Relaxed structures: TiMoS2Se2

In TiMoS2Se2, one S atom in 8 was replaced by N, Cl or Br. All runs used one cell of 24 atoms, in which the atoms and the lattice relaxed.

N substituting for S in TiMoS2Se2 (P-6m2), 1 in 8, relaxed in PBE+D3(BJ) (VASP):
{"group": "P3m1", "cell": {"a": 6.563, "c": 11.943}, "sites": [["Mo", "1a", 0, 0, 0.5022], ["Mo", "3d", 0.5001, 0.0002, 0.503], ["N", "1a", 0, 0, 0.0648], ["S", "1a", 0, 0, 0.8621], ["S", "3d", 0.0019, 0.5009, 0.128], ["S", "3d", 0.5007, 0.0014, 0.8791], ["Se", "1b", "1/3", "2/3", 0.3632], ["Se", "1b", "1/3", "2/3", 0.6426], ["Se", "3d", 0.3318, 0.1659, 0.6425], ["Se", "3d", 0.3335, 0.1668, 0.3624], ["Ti", "1b", "1/3", "2/3", 0.0021], ["Ti", "3d", 0.3221, 0.1611, 0.0059]]}

Cl substituting for S in TiMoS2Se2 (P-6m2), 1 in 8, relaxed in PBE+D3(BJ) (VASP):
{"group": "P3m1", "cell": {"a": 6.581, "c": 12.21}, "sites": [["Cl", "1a", 0, 0, 0.1279], ["Mo", "1a", 0, 0, 0.5005], ["Mo", "3d", 0.0002, 0.5001, 0.5012], ["S", "1a", 0, 0, 0.8806], ["S", "3d", 0.5005, 0.001, 0.8744], ["S", "3d", 0.5005, 0.001, 0.1222], ["Se", "1b", "1/3", "2/3", 0.3641], ["Se", "1b", "1/3", "2/3", 0.6379], ["Se", "3d", 0.3326, 0.1663, 0.6376], ["Se", "3d", 0.3344, 0.1672, 0.3644], ["Ti", "1b", "1/3", "2/3", 0.0012], ["Ti", "3d", 0.3421, 0.1711, 0.9962]]}

Br substituting for S in TiMoS2Se2 (P-6m2), 1 in 8, relaxed in PBE+D3(BJ) (VASP):
{"group": "P3m1", "cell": {"a": 6.598, "c": 12.307}, "sites": [["Br", "1a", 0, 0, 0.1363], ["Mo", "1a", 0, 0, 0.5018], ["Mo", "3d", 0.0005, 0.5002, 0.5028], ["S", "1a", 0, 0, 0.8815], ["S", "3d", 0.5, 0, 0.8725], ["S", "3d", 0.5006, 0.0012, 0.1186], ["Se", "1b", "1/3", "2/3", 0.3667], ["Se", "1b", "1/3", "2/3", 0.6383], ["Se", "3d", 0.3323, 0.1661, 0.6379], ["Se", "3d", 0.3353, 0.1676, 0.3674], ["Ti", "1b", "1/3", "2/3", 0.9987], ["Ti", "3d", 0.3447, 0.1723, 0.9931]]}
